Computed properties of CdAg2SnS4 (I-4)

CdAg2SnS4 was derived from MgAg2TiS4 (I-4) by replacing Mg by Cd, then replacing Ti by Sn.

We optimised the atoms and lattice with plane-wave r2SCAN in our DFT code, keeping the symmetry. We then ran the hybrid DD-RSH-CAM+SOC (our DFT code) on the result. For comparison we relaxed it with the hybrid HSE06 (our DFT code) and PBEsol (our DFT code).

Computing times, on virtual CPUs of a shared AMD EPYC server
Method | k-points | One run
r2SCAN (our DFT code) | 9×9×9 | 3.9 min on 1 CPU
PBEsol (our DFT code) | 9×9×9 | 2.3 min on 1 CPU
OFR2 (VASP) | 9×9×9 | not given
r2SCAN+rVV10 (our DFT code) | 9×9×9 | 1.9 min on 1 CPU
DD-RSH-CAM+SOC (our DFT code) | 5×5×5 | 4.5 min on 12 CPUs
HSE06 (our DFT code) | 9×9×9 | 91 s on 16 CPUs
RPA@r2SCAN (VASP) | n/a | not given
One run is the wall time to compute the 8-atom cell from scratch, at fixed geometry with those k-points, plus any analysis of its bands, orbitals and charges, which differs between methods. One run of DD-RSH-CAM+SOC (our DFT code) leaves out the run for its permittivity. The RPA's time for a cell covers about twenty starts of its program, on the primitive cell and several k-meshes, which count as one run.

The formation energy's elemental references include the S8 molecule. DD-RSH-CAM is a range-separated dielectric-dependent hybrid on PBE, with full exact exchange at short range and a share 1/ε∞ at long range. Its range is here the published mean, and isn't fitted. By the cell's electronic permittivity in r2SCAN, 1/ε∞ is 14.7%.

data_CdAg2SnS4
_symmetry_space_group_name_H-M 'I-4'
_symmetry_Int_Tables_number 82
_cell_length_a 5.879
_cell_length_b 5.879
_cell_length_c 11.398
_cell_angle_alpha 90
_cell_angle_beta 90
_cell_angle_gamma 90
loop_
_atom_site_label
_atom_site_fract_x
_atom_site_fract_y
_atom_site_fract_z
Cd1 0 0 0.5
S1 0.2386 0.2608 0.3713
Sn1 0 0.5 0.25
Ag1 0 0 0
Ag2 0.5 0 0.25

Cd has 4 S at 2.54 Å; Ag has 4 S at 2.55 to 2.57 Å; Sn has 4 S at 2.42 Å.

At 0 K, r2SCAN finds no imaginary vibration at the zone centre. The RPA's numerical error is about 5 meV per atom in a crystal with a clear gap and 15 in one without, or at times three times that, so it doesn't resolve smaller differences. In RPA@r2SCAN (VASP), at the r2SCAN geometry, this crystal's formation energy from the elements is −0.509 eV/atom.

Property | Method and value
Band gap (eV) | r2SCAN gives 0.81, HSE06 gives 1.53, PBEsol gives 0.24, DD-RSH-CAM+SOC gives 1.82
Formation energy (eV/atom) | r2SCAN gives −0.478, HSE06 gives −0.465, PBEsol gives −0.362
Volume per atom (Å³) | r2SCAN gives 24.62, HSE06 gives 24.87, PBEsol gives 23.79
Harmonic-mean electron mass (m_e) | r2SCAN gives 0.134, HSE06 gives 0.170
Harmonic-mean hole mass (m_e) | r2SCAN gives 0.40, HSE06 gives 0.48
Highest TO phonon at Γ (cm⁻¹) | r2SCAN gives 332, PBEsol gives 324

In r2SCAN the gap is direct; the valence edge is mainly S p and Ag d.